Relaxed structures: Hg5S4Te

Biaxial strain was applied to Hg5S4Te in the (100) plane. Positive strain is tensile. Indices refer to the conventional cell of the ordered crystal (I-4m2). On the cubic axes of the simpler crystal in which S and Te aren't told apart, (100) is of the type {110}. The atoms and the rest of the lattice relaxed, so that the only stress is the imposed one.

Hg5S4Te (I-4m2), relaxed in LDA (CP2K):
{"group": "I-4m2", "cell": {"a": 4.233, "c": 29.538}, "sites": [["Hg", "2a", 0, 0, 0], ["Hg", "4e", 0, 0, 0.1898], ["Hg", "4e", 0, 0, 0.4055], ["S", "4f", 0, 0.5, 0.1421], ["S", "4f", 0, 0.5, 0.5473], ["Te", "2d", 0, 0.5, 0.75]]}

Hg5S4Te (I-4m2), +1% biaxial strain in the (100) plane, relaxed in r2SCAN (VASP):
{"group": "Imm2", "cell": {"a": 4.269, "b": 4.358, "c": 30.284}, "sites": [["Hg", "2a", 0, 0, 0.0005], ["Hg", "2a", 0, 0, 0.1909], ["Hg", "2a", 0, 0, 0.4059], ["Hg", "2a", 0, 0, 0.5952], ["Hg", "2a", 0, 0, 0.8101], ["S", "2b", 0, 0.5, 0.0469], ["S", "2b", 0, 0.5, 0.4521], ["S", "2b", 0, 0.5, 0.6419], ["S", "2b", 0, 0.5, 0.8571], ["Te", "2b", 0, 0.5, 0.2495]]}

Hg5S4Te (I-4m2), +1% biaxial strain in the (100) plane, relaxed in PBEsol (Quantum ESPRESSO):
{"group": "Imm2", "cell": {"a": 4.222, "b": 4.309, "c": 30.159}, "sites": [["Hg", "2b", 0, 0.5, 0.0005], ["Hg", "2b", 0, 0.5, 0.1904], ["Hg", "2b", 0, 0.5, 0.4059], ["Hg", "2b", 0, 0.5, 0.5951], ["Hg", "2b", 0, 0.5, 0.8105], ["S", "2a", 0, 0, 0.0469], ["S", "2a", 0, 0, 0.4521], ["S", "2a", 0, 0, 0.6418], ["S", "2a", 0, 0, 0.8572], ["Te", "2a", 0, 0, 0.2495]]}

Hg5S4Te (I-4m2), +1% biaxial strain in the (100) plane, relaxed in LDA (CP2K):
{"group": "Imm2", "cell": {"a": 4.188, "b": 4.275, "c": 29.831}, "sites": [["Hg", "2a", 0, 0, 0.0005], ["Hg", "2a", 0, 0, 0.1904], ["Hg", "2a", 0, 0, 0.4059], ["Hg", "2a", 0, 0, 0.5951], ["Hg", "2a", 0, 0, 0.8106], ["S", "2b", 0, 0.5, 0.0468], ["S", "2b", 0, 0.5, 0.4521], ["S", "2b", 0, 0.5, 0.6418], ["S", "2b", 0, 0.5, 0.8572], ["Te", "2b", 0, 0.5, 0.2495]]}

Hg5S4Te (I-4m2), +2% biaxial strain in the (100) plane, relaxed in r2SCAN (VASP):
{"group": "Imm2", "cell": {"a": 4.228, "b": 4.401, "c": 30.584}, "sites": [["Hg", "2b", 0, 0.5, 0.001], ["Hg", "2b", 0, 0.5, 0.1914], ["Hg", "2b", 0, 0.5, 0.4063], ["Hg", "2b", 0, 0.5, 0.5957], ["Hg", "2b", 0, 0.5, 0.8105], ["S", "2a", 0, 0, 0.0465], ["S", "2a", 0, 0, 0.4516], ["S", "2a", 0, 0, 0.6415], ["S", "2a", 0, 0, 0.8566], ["Te", "2a", 0, 0, 0.249]]}

Hg5S4Te (I-4m2), +2% biaxial strain in the (100) plane, relaxed in PBEsol (Quantum ESPRESSO):
{"group": "Imm2", "cell": {"a": 4.182, "b": 4.352, "c": 30.458}, "sites": [["Hg", "2a", 0, 0, 0.001], ["Hg", "2a", 0, 0, 0.191], ["Hg", "2a", 0, 0, 0.4063], ["Hg", "2a", 0, 0, 0.5956], ["Hg", "2a", 0, 0, 0.8109], ["S", "2b", 0, 0.5, 0.0464], ["S", "2b", 0, 0.5, 0.4516], ["S", "2b", 0, 0.5, 0.6414], ["S", "2b", 0, 0.5, 0.8567], ["Te", "2b", 0, 0.5, 0.2491]]}

Hg5S4Te (I-4m2), +2% biaxial strain in the (100) plane, relaxed in LDA (CP2K):
{"group": "Imm2", "cell": {"a": 4.147, "b": 4.318, "c": 30.126}, "sites": [["Hg", "2a", 0, 0, 0.001], ["Hg", "2a", 0, 0, 0.191], ["Hg", "2a", 0, 0, 0.4063], ["Hg", "2a", 0, 0, 0.5956], ["Hg", "2a", 0, 0, 0.8109], ["S", "2b", 0, 0.5, 0.0464], ["S", "2b", 0, 0.5, 0.4516], ["S", "2b", 0, 0.5, 0.6414], ["S", "2b", 0, 0.5, 0.8567], ["Te", "2b", 0, 0.5, 0.2491]]}

Hg5S4Te (I-4m2), +3% biaxial strain in the (100) plane, relaxed in r2SCAN (VASP):
{"group": "Imm2", "cell": {"a": 4.189, "b": 4.444, "c": 30.884}, "sites": [["Hg", "2b", 0, 0.5, 0.0014], ["Hg", "2b", 0, 0.5, 0.1919], ["Hg", "2b", 0, 0.5, 0.4066], ["Hg", "2b", 0, 0.5, 0.5961], ["Hg", "2b", 0, 0.5, 0.8107], ["S", "2a", 0, 0, 0.0461], ["S", "2a", 0, 0, 0.4512], ["S", "2a", 0, 0, 0.6412], ["S", "2a", 0, 0, 0.8561], ["Te", "2a", 0, 0, 0.2486]]}

Hg5S4Te (I-4m2), +3% biaxial strain in the (100) plane, relaxed in PBEsol (Quantum ESPRESSO):
{"group": "Imm2", "cell": {"a": 4.14, "b": 4.395, "c": 30.757}, "sites": [["Hg", "2b", 0, 0.5, 0.0014], ["Hg", "2b", 0, 0.5, 0.1914], ["Hg", "2b", 0, 0.5, 0.4067], ["Hg", "2b", 0, 0.5, 0.596], ["Hg", "2b", 0, 0.5, 0.8112], ["S", "2a", 0, 0, 0.0461], ["S", "2a", 0, 0, 0.4512], ["S", "2a", 0, 0, 0.6412], ["S", "2a", 0, 0, 0.8562], ["Te", "2a", 0, 0, 0.2487]]}

Hg5S4Te (I-4m2), +3% biaxial strain in the (100) plane, relaxed in LDA (CP2K):
{"group": "Imm2", "cell": {"a": 4.106, "b": 4.36, "c": 30.421}, "sites": [["Hg", "2b", 0, 0.5, 0.0014], ["Hg", "2b", 0, 0.5, 0.1915], ["Hg", "2b", 0, 0.5, 0.4067], ["Hg", "2b", 0, 0.5, 0.5961], ["Hg", "2b", 0, 0.5, 0.8112], ["S", "2a", 0, 0, 0.046], ["S", "2a", 0, 0, 0.4512], ["S", "2a", 0, 0, 0.6411], ["S", "2a", 0, 0, 0.8562], ["Te", "2a", 0, 0, 0.2486]]}

Hg5S4Te (I-4m2), +3% biaxial strain in the (100) plane, other dimensions held, relaxed in r2SCAN (VASP):
{"group": "Imm2", "cell": {"a": 4.314, "b": 4.444, "c": 30.884}, "sites": [["Hg", "2b", 0, 0.5, 0.0006], ["Hg", "2b", 0, 0.5, 0.1911], ["Hg", "2b", 0, 0.5, 0.4059], ["Hg", "2b", 0, 0.5, 0.5952], ["Hg", "2b", 0, 0.5, 0.81], ["S", "2a", 0, 0, 0.0469], ["S", "2a", 0, 0, 0.452], ["S", "2a", 0, 0, 0.6419], ["S", "2a", 0, 0, 0.857], ["Te", "2a", 0, 0, 0.2494]]}

Hg5S4Te (I-4m2), +3% biaxial strain in the (100) plane, other dimensions held, relaxed in PBEsol (Quantum ESPRESSO):
{"group": "Imm2", "cell": {"a": 4.267, "b": 4.395, "c": 30.757}, "sites": [["Hg", "2a", 0, 0, 0.0006], ["Hg", "2a", 0, 0, 0.1908], ["Hg", "2a", 0, 0, 0.4059], ["Hg", "2a", 0, 0, 0.5952], ["Hg", "2a", 0, 0, 0.8104], ["S", "2b", 0, 0.5, 0.0468], ["S", "2b", 0, 0.5, 0.452], ["S", "2b", 0, 0.5, 0.6419], ["S", "2b", 0, 0.5, 0.857], ["Te", "2b", 0, 0.5, 0.2494]]}

Hg5S4Te (I-4m2), +3% biaxial strain in the (100) plane, other dimensions held, relaxed in LDA (CP2K):
{"group": "Imm2", "cell": {"a": 4.233, "b": 4.36, "c": 30.421}, "sites": [["Hg", "2a", 0, 0, 0.0006], ["Hg", "2a", 0, 0, 0.1907], ["Hg", "2a", 0, 0, 0.4059], ["Hg", "2a", 0, 0, 0.5953], ["Hg", "2a", 0, 0, 0.8105], ["S", "2b", 0, 0.5, 0.0468], ["S", "2b", 0, 0.5, 0.452], ["S", "2b", 0, 0.5, 0.6418], ["S", "2b", 0, 0.5, 0.857], ["Te", "2b", 0, 0.5, 0.2493]]}
